Relaxed structures: YSc2InN4

In YSc2InN4, every In atom was replaced by Al or Ga. Each began in the structure of YSc2InN4, and the atoms and the lattice relaxed within its symmetry.

YSc2InN4 (Pmmm), relaxed in HSE06 (our DFT code):
{"group": "Pmmm", "cell": {"a": 3.28, "b": 4.682, "c": 6.49}, "sites": [["In", "1h", 0.5, 0.5, 0.5], ["N", "1b", 0.5, 0, 0], ["N", "1d", 0.5, 0, 0.5], ["N", "2r", 0, 0.5, 0.2545], ["Sc", "2q", 0, 0, 0.2557], ["Y", "1f", 0.5, 0.5, 0]]}

YSc2AlN4 (Pmmm), relaxed in HSE06 (our DFT code):
{"group": "Pmmm", "cell": {"a": 3.141, "b": 4.607, "c": 6.311}, "sites": [["Al", "1h", 0.5, 0.5, 0.5], ["N", "1b", 0.5, 0, 0], ["N", "1d", 0.5, 0, 0.5], ["N", "2r", 0, 0.5, 0.279], ["Sc", "2q", 0, 0, 0.2618], ["Y", "1f", 0.5, 0.5, 0]]}

YSc2GaN4 (Pmmm), relaxed in HSE06 (our DFT code):
{"group": "Pmmm", "cell": {"a": 3.179, "b": 4.648, "c": 6.321}, "sites": [["Ga", "1h", 0.5, 0.5, 0.5], ["N", "1b", 0.5, 0, 0], ["N", "1d", 0.5, 0, 0.5], ["N", "2r", 0, 0.5, 0.272], ["Sc", "2q", 0, 0, 0.261], ["Y", "1f", 0.5, 0.5, 0]]}

YSc2GaN4 (Pmmm), relaxed in LDA (CP2K):
{"group": "Pmmm", "cell": {"a": 3.152, "b": 4.599, "c": 6.244}, "sites": [["Ga", "1h", 0.5, 0.5, 0.5], ["N", "1b", 0.5, 0, 0], ["N", "1d", 0.5, 0, 0.5], ["N", "2r", 0, 0.5, 0.2705], ["Sc", "2q", 0, 0, 0.2603], ["Y", "1f", 0.5, 0.5, 0]]}

YSc2GaN4 (Pmmm), held on the lattice of YSc2InN4, relaxed in HSE06 (our DFT code):
{"group": "Pmmm", "cell": {"a": 3.28, "b": 4.682, "c": 6.49}, "sites": [["Ga", "1h", 0.5, 0.5, 0.5], ["N", "1b", 0.5, 0, 0], ["N", "1d", 0.5, 0, 0.5], ["N", "2r", 0, 0.5, 0.2706], ["Sc", "2q", 0, 0, 0.2621], ["Y", "1f", 0.5, 0.5, 0]]}

YSc2GaN4 (Pmmm), held on the lattice of YSc2InN4, relaxed in PBEsol (our DFT code):
{"group": "Pmmm", "cell": {"a": 3.274, "b": 4.67, "c": 6.463}, "sites": [["Ga", "1h", 0.5, 0.5, 0.5], ["N", "1b", 0.5, 0, 0], ["N", "1d", 0.5, 0, 0.5], ["N", "2r", 0, 0.5, 0.2691], ["Sc", "2q", 0, 0, 0.2614], ["Y", "1f", 0.5, 0.5, 0]]}

YSc2GaN4 (Pmmm), held on the lattice of YSc2InN4, relaxed in r2SCAN (our DFT code):
{"group": "Pmmm", "cell": {"a": 3.29, "b": 4.695, "c": 6.508}, "sites": [["Ga", "1h", 0.5, 0.5, 0.5], ["N", "1b", 0.5, 0, 0], ["N", "1d", 0.5, 0, 0.5], ["N", "2r", 0, 0.5, 0.2705], ["Sc", "2q", 0, 0, 0.2622], ["Y", "1f", 0.5, 0.5, 0]]}

YSc2GaN4 (Pmmm), held on the lattice of YSc2InN4, relaxed in LDA (CP2K):
{"group": "Pmmm", "cell": {"a": 3.253, "b": 4.634, "c": 6.414}, "sites": [["Ga", "1h", 0.5, 0.5, 0.5], ["N", "1b", 0.5, 0, 0], ["N", "1d", 0.5, 0, 0.5], ["N", "2r", 0, 0.5, 0.2685], ["Sc", "2q", 0, 0, 0.2612], ["Y", "1f", 0.5, 0.5, 0]]}
